Relaxed structures: Ag2HfMoF12

Hydrostatic pressure was applied to Ag2HfMoF12. The atoms and the lattice relaxed at each pressure.

Ag2HfMoF12 (Cmmm), at 1.5 GPa, relaxed in rev-vdW-DF2 (Quantum ESPRESSO) (doubtful):
{"group": "Cmmm", "cell": {"a": 7.0, "b": 7.169, "c": 9.277}, "sites": [["Ag", "4l", 0, 0.5, 0.2915], ["F", "4h", 0.2148, 0.5, 0.5], ["F", "4i", 0, 0.259, 0], ["F", "8n", 0, 0.1931, 0.3437], ["F", "8o", 0.1906, 0, 0.1382], ["Hf", "2d", 0, 0, 0.5], ["Mo", "2a", 0, 0, 0]]}

Ag2HfMoF12 (Cmmm), at 3 GPa, relaxed in rev-vdW-DF2 (Quantum ESPRESSO):
{"group": "Cmmm", "cell": {"a": 6.876, "b": 7.107, "c": 9.137}, "sites": [["Ag", "4l", 0, 0.5, 0.2845], ["F", "4h", 0.2103, 0.5, 0.5], ["F", "4i", 0, 0.2614, 0], ["F", "8n", 0, 0.1935, 0.3411], ["F", "8o", 0.1945, 0, 0.14], ["Hf", "2d", 0, 0, 0.5], ["Mo", "2a", 0, 0, 0]]}

Ag2HfMoF12 (Cmmm), at 6 GPa, relaxed in rev-vdW-DF2 (Quantum ESPRESSO) (doubtful):
{"group": "Cmmm", "cell": {"a": 6.757, "b": 7.006, "c": 8.935}, "sites": [["Ag", "4l", 0, 0.5, 0.2772], ["F", "4h", 0.206, 0.5, 0.5], ["F", "4i", 0, 0.2656, 0], ["F", "8n", 0, 0.1944, 0.3376], ["F", "8o", 0.1983, 0, 0.1425], ["Hf", "2d", 0, 0, 0.5], ["Mo", "2a", 0, 0, 0]]}
